Relaxed structures: YCo

A uniaxial stress strained YCo along [100]. Positive strain is tensile. The atoms and the rest of the lattice relaxed, so that the only stress is the imposed one.

YCo (Cmcm), relaxed in r2SCAN (VASP):
{"group": "Cmcm", "cell": {"a": 4.103, "b": 10.139, "c": 3.854}, "sites": [["Co", "4c", 0, 0.4473, 0.75], ["Y", "4c", 0, 0.1446, 0.75]]}

YCo (Cmcm), relaxed in mBEEF (VASP):
{"group": "Cmcm", "cell": {"a": 4.076, "b": 10.191, "c": 3.856}, "sites": [["Co", "4c", 0, 0.4479, 0.75], ["Y", "4c", 0, 0.1429, 0.75]]}

YCo (Cmcm), relaxed in WC (SIESTA):
{"group": "Cmcm", "cell": {"a": 3.99, "b": 10.095, "c": 3.812}, "sites": [["Co", "4c", 0, 0.4422, 0.75], ["Y", "4c", 0, 0.145, 0.75]]}

YCo (Cmcm), -1% uniaxial strain along [100], relaxed in r2SCAN (VASP):
{"group": "Cmcm", "cell": {"a": 4.061, "b": 10.231, "c": 3.85}, "sites": [["Co", "4c", 0, 0.4469, 0.75], ["Y", "4c", 0, 0.144, 0.75]]}

YCo (Cmcm), -1% uniaxial strain along [100], relaxed in PBEsol (GPAW):
{"group": "Cmcm", "cell": {"a": 3.949, "b": 10.157, "c": 3.827}, "sites": [["Co", "4c", 0, 0.4425, 0.75], ["Y", "4c", 0, 0.1443, 0.75]]}

YCo (Cmcm), -1% uniaxial strain along [100], relaxed in WC (SIESTA):
{"group": "Cmcm", "cell": {"a": 3.951, "b": 10.162, "c": 3.815}, "sites": [["Co", "4c", 0, 0.4419, 0.75], ["Y", "4c", 0, 0.1446, 0.75]]}

YCo (Cmcm), -2% uniaxial strain along [100], relaxed in r2SCAN (VASP):
{"group": "Cmcm", "cell": {"a": 4.02, "b": 10.32, "c": 3.848}, "sites": [["Co", "4c", 0, 0.4467, 0.75], ["Y", "4c", 0, 0.1434, 0.75]]}

YCo (Cmcm), -2% uniaxial strain along [100], relaxed in PBEsol (GPAW):
{"group": "Cmcm", "cell": {"a": 3.909, "b": 10.222, "c": 3.829}, "sites": [["Co", "4c", 0, 0.4422, 0.75], ["Y", "4c", 0, 0.1439, 0.75]]}

YCo (Cmcm), -2% uniaxial strain along [100], relaxed in mBEEF (VASP):
{"group": "Cmcm", "cell": {"a": 3.995, "b": 10.39, "c": 3.848}, "sites": [["Co", "4c", 0, 0.4474, 0.75], ["Y", "4c", 0, 0.1415, 0.75]]}

YCo (Cmcm), -2% uniaxial strain along [100], relaxed in WC (SIESTA):
{"group": "Cmcm", "cell": {"a": 3.911, "b": 10.224, "c": 3.821}, "sites": [["Co", "4c", 0, 0.4417, 0.75], ["Y", "4c", 0, 0.1442, 0.75]]}

YCo (Cmcm), -3% uniaxial strain along [100], relaxed in r2SCAN (VASP):
{"group": "Cmcm", "cell": {"a": 3.979, "b": 10.408, "c": 3.846}, "sites": [["Co", "4c", 0, 0.4464, 0.75], ["Y", "4c", 0, 0.1428, 0.75]]}

YCo (Cmcm), -3% uniaxial strain along [100], relaxed in PBEsol (GPAW):
{"group": "Cmcm", "cell": {"a": 3.869, "b": 10.288, "c": 3.833}, "sites": [["Co", "4c", 0, 0.442, 0.75], ["Y", "4c", 0, 0.1436, 0.75]]}

YCo (Cmcm), -3% uniaxial strain along [100], relaxed in mBEEF (VASP):
{"group": "Cmcm", "cell": {"a": 3.954, "b": 10.505, "c": 3.841}, "sites": [["Co", "4c", 0, 0.4473, 0.75], ["Y", "4c", 0, 0.1408, 0.75]]}

YCo (Cmcm), -3% uniaxial strain along [100], relaxed in WC (SIESTA):
{"group": "Cmcm", "cell": {"a": 3.871, "b": 10.283, "c": 3.826}, "sites": [["Co", "4c", 0, 0.4415, 0.75], ["Y", "4c", 0, 0.1439, 0.75]]}

YCo (Cmcm), -3% uniaxial strain along [100], other dimensions held, relaxed in r2SCAN (VASP):
{"group": "Cmcm", "cell": {"a": 3.979, "b": 10.142, "c": 3.854}, "sites": [["Co", "4c", 0, 0.4453, 0.75], ["Y", "4c", 0, 0.1445, 0.75]]}

YCo (Cmcm), -3% uniaxial strain along [100], other dimensions held, relaxed in PBEsol (GPAW):
{"group": "Cmcm", "cell": {"a": 3.869, "b": 10.099, "c": 3.822}, "sites": [["Co", "4c", 0, 0.4406, 0.75], ["Y", "4c", 0, 0.1447, 0.75]]}

YCo (Cmcm), -3% uniaxial strain along [100], other dimensions held, relaxed in mBEEF (VASP):
{"group": "Cmcm", "cell": {"a": 3.954, "b": 10.192, "c": 3.855}, "sites": [["Co", "4c", 0, 0.4462, 0.75], ["Y", "4c", 0, 0.143, 0.75]]}

YCo (Cmcm), -3% uniaxial strain along [100], other dimensions held, relaxed in WC (SIESTA):
{"group": "Cmcm", "cell": {"a": 3.871, "b": 10.093, "c": 3.812}, "sites": [["Co", "4c", 0, 0.4401, 0.75], ["Y", "4c", 0, 0.1451, 0.75]]}
